Ba2SrZr3O9 (P4/mmm)

This crystal was derived from Ba2SrTi3O9 (P4/mmm; itself made from BaTiO3 by substitution) by replacing Ti by Zr.

Method
The geometry is from PBEsol (VASP, 520 eV cutoff) under symmetry constraints. Values from the machine-learned potential MACE-MPA-0 follow a separate relaxation.

Computing times, on virtual CPUs of a shared server
Method | k-points | One run
PBEsol (VASP) | 9×9×3 | 1.7 min on 6 CPUs
MACE-MPA-0 | n/a | under 1 s on 1 CPU
One run is the wall time to compute the 15-atom cell from scratch, at fixed geometry with those k-points, plus any analysis of its bands, orbitals and charges, which differs between methods.

Structure
The crystal is tetragonal (P4/mmm). Its primitive cell in extended XYZ format, in Å:
15
Lattice="4.1715 0 0 0 4.1715 0 0 0 12.5139" pbc="T T T"
O 0 0 2.099
O 2.086 0 0
O 0 2.086 0
O 0 0 6.257
O 2.086 0 4.236
O 0 2.086 4.236
O 0 0 10.415
O 2.086 0 8.278
O 0 2.086 8.278
Zr 0 0 0
Zr 0 0 4.206
Zr 0 0 8.308
Sr 2.086 2.086 6.257
Ba 2.086 2.086 2.106
Ba 2.086 2.086 10.408

Zr has 6 O at 2.05 to 2.11 Å.

Properties
Method | Band gap (eV) | Formation energy (eV/atom) | Volume per atom (Å³) | Bulk modulus (GPa)
PBEsol | 3.15 | −3.385 | 14.52 | n/a
MACE-MPA-0 | n/a | −3.371 | 15.20 | 152

In PBEsol the gap is indirect; the valence edge is mainly O p; the conduction edge is mainly Zr d.

Stability
At 0 K, MACE-MPA-0 finds it unstable, with imaginary vibration at the zone centre (down to 57i cm⁻¹).